Crystal record: PbMnF6 (R-3m)

This crystal was derived from SrMnF6 (R-3m) by replacing Sr by Pb.

Our DFT code relaxed the cell in HSE06, with our DFT code's soft PAW datasets, plane waves to 420 eV, Gaussian smearing of 0.02 eV. That geometry also served for G0W0@HSE06 (VASP). A copy was also relaxed with r2SCAN (our DFT code).

Computing times, on virtual CPUs of a shared AMD EPYC server
Method | k-points | One run
HSE06 (our DFT code) | 6×6×6 | 97 s on 4 CPUs
r2SCAN (our DFT code) | 6×6×6 | 56 s on 1 CPU
r2SCAN+rVV10 (our DFT code) | 6×6×6 | 33 s on 1 CPU
RS-DDH (VASP) | 3×3×3 | not given
G0W0@HSE06 (VASP) | 2×2×2 | not given
QSGW (VASP) | 2×2×2 | not given
G0W0+BSE (VASP) | 4×4×4 | not given
PBEsol+DMFT (w2dynamics) | 10×10×10 | not given
One run is the wall time to compute the 8-atom cell from scratch, at fixed geometry with those k-points, plus any analysis of its bands, orbitals and charges, which differs between methods. One run of RS-DDH (VASP) leaves out the run for its permittivity. The time of a method with +BSE in its name includes its semilocal bands and screening, but not the run whose gap it borrows. DMFT's k-points and times are for primitive cells, which can have fewer atoms, and one run covers its bands and all the iterations of its loop.

A machine-learned potential finds that this structure, once disturbed, distorts and gains at least 11 meV per atom. The G0W0@HSE06 k-mesh misses a band edge, which was reached by a step of 0.36 eV along the r2SCAN bands. Spin-orbit coupling is left out of the properties listed below, though the crystal holds Pb. The formation energy's elemental references include antiferromagnetic fcc Mn. Bulk PbMnF6 was computed with parallel spins. At its relaxed geometry under PBEsol, the lower of two antiparallel starts ends within 15 meV per magnetic atom, so the true order is left open.

Property | Method and value
Band gap (eV) | HSE06 gives 4.43, G0W0@HSE06 gives 6.41, r2SCAN gives 2.79
Formation energy (eV/atom) | HSE06 gives −2.464, r2SCAN gives −2.699
Spin moment per atom (μB) | HSE06 gives 0.38, r2SCAN gives 0.38
Volume per atom (Å³) | HSE06 gives 13.06, r2SCAN gives 12.69

QSGW tends to overestimate gaps. The self-consistent QSGW in the program VASP gives a band gap of 6.82 eV. Dynamical mean-field theory (PBEsol+DMFT in w2dynamics; U = 6.8 eV and J = 0.76 eV on Mn d; a static U of 12 eV on F p) describes the paramagnet at 600 K. Such results depend on U and J, and a gap is typically 0.6 eV off. The paramagnet is an insulator, whose states are 40% Mn d just below the gap and 85% just above. It has a gap of about 3.3 eV and unscreened d moments of up to 2.9 μB. Excitons were added by the Bethe-Salpeter equation (G0W0+BSE, in VASP), on r2SCAN bands moved rigidly to the gap of G0W0@HSE06. In tests, such excitons' binding energies lay 10 to 90% above those of published calculations. The ions are held still. In a polar crystal their screening weakens the real binding, at times severalfold if it is well under 1 eV. In a magnet the binding energy is rough, and excitons that flip a spin are left out. The equation's k-mesh and limited bands can put its refractive index 5% off, or 10% near the absorption edge. Too narrow a borrowed gap puts the excitons too low by as much, and an index too high. In G0W0+BSE, the lowest direct exciton's binding energy is 3.83 eV and the mean refractive index at 589 nm is 1.76. The binding energy counts from the smallest direct gap, and that exciton is dark or weak.

At 0 K, HSE06 finds it unstable, with imaginary vibration at the zone centre (down to 40i cm⁻¹).

The crystal is trigonal (R-3m). Its primitive cell in fractional coordinates:
a, b, c = 4.773, 4.773, 4.773 Å; α, β, γ = 98.78°, 98.78°, 98.78°
F 0.7719 0.4284 0.7719
F 0.2281 0.5716 0.2281
F 0.7719 0.7719 0.4284
F 0.2281 0.2281 0.5716
F 0.4284 0.7719 0.7719
F 0.5716 0.2281 0.2281
Mn 0.5 0.5 0.5
Pb 0 0 0